Relaxed structures: SnSi5C6

The amount of N in SnSi5C6 was varied, by putting it in place of one C atom (site 1 of 6) in cells of 36 and 12 atoms. In each cell the atoms and the lattice relaxed.

N substituting for C (site 1 of 6) in SnSi5C6 (P3m1), 5.56% N, relaxed in PBE (VASP):
{"group": "P31m", "cell": {"a": 5.49, "c": 15.658}, "sites": [["C", "1a", 0, 0, 0.635], ["C", "2b", "1/3", "2/3", 0.1149], ["C", "2b", "1/3", "2/3", 0.635], ["C", "3c", 0, 0.3305, 0.2718], ["C", "3c", 0, 0.332, 0.9564], ["C", "3c", 0, 0.6662, 0.7958], ["C", "3c", 0, 0.6663, 0.475], ["N", "1a", 0, 0, 0.1145], ["Si", "1a", 0, 0, 0.5134], ["Si", "1a", 0, 0, 0.9926], ["Si", "2b", "1/3", "2/3", 0.5135], ["Si", "2b", "1/3", "2/3", 0.9934], ["Si", "3c", 0, 0.3324, 0.834], ["Si", "3c", 0, 0.3376, 0.156], ["Si", "3c", 0, 0.6665, 0.6744], ["Sn", "3c", 0, 0.6653, 0.334]]}

N substituting for C (site 1 of 6) in SnSi5C6 (P3m1), 16.7% N, relaxed in PBE (VASP):
12
Lattice="3.1759 0 0 -1.588 2.7504 0 0 0 15.5872" pbc="T T T"
Si 0 1.834 0.108
C 1.588 0.917 0.638
Si 1.588 0.917 2.566
C 0 0 3.151
Si 0 0 5.062
C 0 1.834 5.668
Si 0 1.834 7.579
C 0 0 8.167
Sn 0 0 10.406
C 1.588 0.917 11.409
Si 1.588 0.917 13.189
N 0 1.834 13.83
